Magnetic moments of Eu3Rh9Pb3Ge2 (P-62m)

The starting structure is that of Ho3Rh9Sn3Si2 (P-62m), with Ho replaced by Eu, Sn replaced by Pb, and Si replaced by Ge.

Method
VASP relaxed the atoms and the lattice in PBE+U, with PBE PAW potentials (Ge_d, Rh_pv, Eu, Pb_d), a 520 eV cutoff, Gaussian smearing of 0.1 eV, U = 6 eV on Eu f and 3×3×7 k-points along the computed cell's own vectors. The spins are collinear and spin–orbit coupling is left out, so no moment has an orbital part. An atom's moment is the part within a sphere round it, so the atoms' moments needn't add up to the cell's. In a test, a search of spin orders like the one below ended with antiparallel spins for three in four known antiferromagnets, and with parallel ones for seven in eight ferromagnets.

Computing times, on virtual CPUs of a shared server
Method | k-points | Work | Runs | Total CPU time
PBE+U (VASP) | 3×3×7 | 1 cell of 17 atoms, relaxed | 4 | 22 h
A total includes any relaxation, mostly from another method's geometry, and further runs for band edges, spin states, other properties or references, whose cells and meshes can differ.

The PBE+U formation energy is against the pure elements, each relaxed by the same method, and has no fitted corrections. In a test on known compounds, such values lay typically 0.05 eV per atom from measured enthalpies, and over 0.18 in one case of ten. It doesn't show whether the crystal is stable against other compounds.

Structure
The crystal is hexagonal (P-62m). Its 17-atom cell in extended XYZ format, in Å:
17
Lattice="10.0647 0 0 -5.0324 8.7163 0 0 0 3.6632" pbc="T T T"
Ge 0 5.811 1.832
Ge 5.032 2.905 1.832
Rh 5.568 4.519 0
Rh 3.367 2.562 0
Rh 6.162 1.635 0
Rh 0.535 4.197 0
Rh -1.665 6.154 0
Rh 1.13 7.081 0
Rh 1.598 0 0
Rh -0.799 1.384 0
Rh 4.234 7.333 0
Eu 4.044 0 1.832
Eu -2.022 3.502 1.832
Eu 3.011 5.214 1.832
Pb 7.655 0 1.832
Pb -3.828 6.63 1.832
Pb 1.205 2.087 1.832

Spin moments in μB, in the same order of atoms:
PBE+U: 0.00 0.00 −0.05 −0.05 −0.05 −0.05 −0.05 −0.05 −0.08 −0.08 −0.08 6.68 6.68 6.68 0.00 0.00 0.00

Results
Property | Method and value
Net spin moment of the 17-atom cell | PBE+U gives 20.65 μB
Formation energy | PBE+U gives −0.361 eV/atom
Volume | PBE+U gives 18.90 Å³ per atom

In PBE+U the state given has parallel spins, and no gap or one of under 0.1 eV. Its spins started with sizes of 7 μB on Eu. The crystal was first relaxed from a start with parallel spins, and one other pattern of signs was then tried at that geometry. The first state is the one given. The other had antiparallel spins that don't cancel, with a net moment of 6.90 μB for this cell, and lay 1 meV per atom of Eu above it. So small a difference leaves the true order open. The relaxation kept the symmetry of the atoms and their starting spins. Any distortions of under 0.02 Å were then averaged out.